Magnetic moments of Ba2Ca2MnF10 (C2/m)

The starting structure is that of Ba2Mg2MnF10 (C2/m), with Mg replaced by Ca.

VASP relaxed the atoms and the lattice in PBE+U, with PBE PAW potentials (F, Ca_pv, Mn_pv, Ba_sv_GW), a 520 eV cutoff, Gaussian smearing of 0.05 eV, U = 3.9 eV on Mn d and 4×4×3 k-points along the computed cell's own vectors. r2SCAN was run once at that geometry, with no U, from the same starting spins. The spins are collinear and spin–orbit coupling is left out, so no moment has an orbital part. An atom's moment is the part within a sphere round it, so the atoms' moments needn't add up to the cell's. In a test, such moments on V to Ni lay typically 0.2 to 0.4 μB from measured ordered moments. In a test, a search of spin orders like the one below ended with antiparallel spins for three in four known antiferromagnets, and with parallel ones for seven in eight ferromagnets.

Computing times, on virtual CPUs of a shared Intel Xeon server
Method | k-points | Work | Runs | Total CPU time
PBE+U (VASP) | 4×4×3 | 1 cell of 30 atoms, relaxed | 5 | 8 h
r2SCAN (VASP) | 4×4×3 | 1 cell of 30 atoms, fixed geometry | 1 | 4.3 h
A total includes any relaxation, mostly from another method's geometry, and further runs for band edges, spin states, other properties or references, whose cells and meshes can differ.

A machine-learned potential finds that the relaxed structure, once disturbed, distorts and gains about 6 meV per atom or more. The PBE+U formation energy is against the pure elements, each relaxed by the same method but with no U on Mn. It includes the fitted corrections of Wang et al. (2021) that the Materials Project uses: −0.462 eV for each F and −1.668 eV for each Mn. In a test on known compounds, such values lay typically 0.05 eV per atom from measured enthalpies, and over 0.18 in one case of ten. It doesn't show whether the crystal is stable against other compounds.

Net spin moment of the 30-atom cell: PBE+U gives 0.00 μB, r2SCAN gives 0.00 μB
Formation energy: PBE+U gives −3.903 eV/atom
Volume: PBE+U gives 16.38 Å³ per atom

In PBE+U the state given has antiparallel spins that cancel, and a gap at the computed k-points. Its spins started with sizes of 5 μB on Mn. The crystal was first relaxed from a start with parallel spins, and one other pattern of signs was then tried at that geometry. That lay 2 meV per atom of Mn below the first state, so it was relaxed in its turn and is the one given. The first had parallel spins, with a net moment of 10.00 μB for this cell. So small a difference leaves the true order open. The relaxation kept the symmetry of the atoms and their starting spins. Any distortions of under 0.02 Å were then averaged out.

The crystal is monoclinic (C2/m). Its 30-atom cell in JSON:
{"lattice_angstrom": [[9.857, -3.3406, 0.1787], [9.857, 3.3406, 0.1787], [-2.9221, 0.0, 7.4086]], "species": ["F", "F", "F", "F", "F", "F", "F", "F", "F", "F", "F", "F", "F", "F", "F", "F", "F", "F", "F", "F", "Ca", "Ca", "Ca", "Ca", "Mn", "Mn", "Ba", "Ba", "Ba", "Ba"], "fractional": [[0.3983, 0.8391, 0.0502], [0.6017, 0.1609, 0.9498], [0.1609, 0.6017, 0.9498], [0.8391, 0.3983, 0.0502], [0.5027, 0.5027, 0.2003], [0.4973, 0.4973, 0.7997], [0.0172, 0.0172, 0.1855], [0.9828, 0.9828, 0.8145], [0.5, 0.0, 0.0], [0.0, 0.5, 0.0], [0.1406, 0.1406, 0.7348], [0.8594, 0.8594, 0.2652], [0.2219, 0.7781, 0.5], [0.7781, 0.2219, 0.5], [0.3912, 0.9019, 0.4611], [0.6088, 0.0981, 0.5389], [0.0981, 0.6088, 0.5389], [0.9019, 0.3912, 0.4611], [0.2511, 0.2511, 0.3184], [0.7489, 0.7489, 0.6816], [0.2625, 0.7375, 0.0], [0.7375, 0.2625, 0.0], [0.1792, 0.1792, 0.0335], [0.8208, 0.8208, 0.9665], [0.0765, 0.0765, 0.4601], [0.9235, 0.9235, 0.5399], [0.281, 0.281, 0.6775], [0.719, 0.719, 0.3225], [0.3888, 0.3888, 0.3126], [0.6112, 0.6112, 0.6874]]}

Spin moments in μB, in the same order of atoms:
PBE+U: 0.00 0.00 0.00 0.00 0.00 0.00 0.02 −0.02 0.00 0.00 0.02 −0.02 0.00 0.00 0.02 −0.02 −0.02 0.02 0.00 0.00 0.00 0.00 0.00 0.00 4.67 −4.67 0.00 0.00 0.00 0.00
r2SCAN: 0.00 0.00 0.00 0.00 0.00 0.00 0.03 −0.03 0.00 0.00 0.03 −0.03 0.00 0.00 0.03 −0.03 −0.03 0.03 0.00 0.00 0.00 0.00 0.00 0.00 4.62 −4.62 0.00 0.00 0.00 0.00